Co4Se5S3 (R3)

Co4Se5S3 was derived from CoS2 (Pa-3) by replacing 62.5% of the S by Se in an ordered pattern.

How was it computed?
Structure relaxed by r2SCAN in the program VASP. Relaxed separately: PBEsol (VASP) and the machine-learned potential SevenNet-0.

Computing times, on virtual CPUs of a shared Intel Xeon server
Method | k-points | One run
r2SCAN (VASP) | 6×6×6 | not given
r2SCAN (GPAW) | 6×6×6 | 4 min on 8 CPUs
PBEsol (VASP) | 6×6×6 | not given
SCAN (VASP) | 6×6×6 | not given
SevenNet-0 | n/a | under 1 s on 1 CPU
One run is the wall time to compute the 12-atom cell from scratch, at fixed geometry with those k-points, plus any analysis of its bands, orbitals and charges, which differs between methods.

The properties listed below are for a state with no moment on Co. The formation energy's elemental references include the S8 molecule. The density of states is a broadened average over interpolated bands, and can be 20% or more from the value at the Fermi level itself.

Where are the atoms?
{"space_group": "R3 (No. 146, hexagonal axes)", "abc_angstrom": [8.042, 8.042, 9.776], "angles": [90, 90, 120], "sites": [["S", "9b", 0.415, 0.329, 0.2078], ["Se", "3a", 0, 0, 0.3749], ["Se", "9b", 0.2517, 0.0007, 0.1247], ["Se", "3a", 0, 0, 0.6276], ["Co", "9b", 0.5102, 0.0021, 0.0026], ["Co", "3a", 0, 0, 0.9919]]}

What does the calculation predict?
Formation energy (eV/atom): r2SCAN gives −0.291, PBEsol gives −0.412, SevenNet-0 gives −0.289
Volume per atom (Å³): r2SCAN gives 15.21, PBEsol gives 14.66, SevenNet-0 gives 15.57
Bulk modulus (GPa): SevenNet-0 gives 109
Density of states within 0.4 eV of E_F (states/eV per atom): r2SCAN gives 0.75, PBEsol gives 0.72

It has no band gap in r2SCAN, and the states at the Fermi level are mainly Co d.

What is known of its stability?
At 0 K, SevenNet-0 finds no imaginary vibration at the zone centre. Its r2SCAN energy of mixing from CoS2 and CoSe2 in the Pa-3 structure is +58 meV/atom.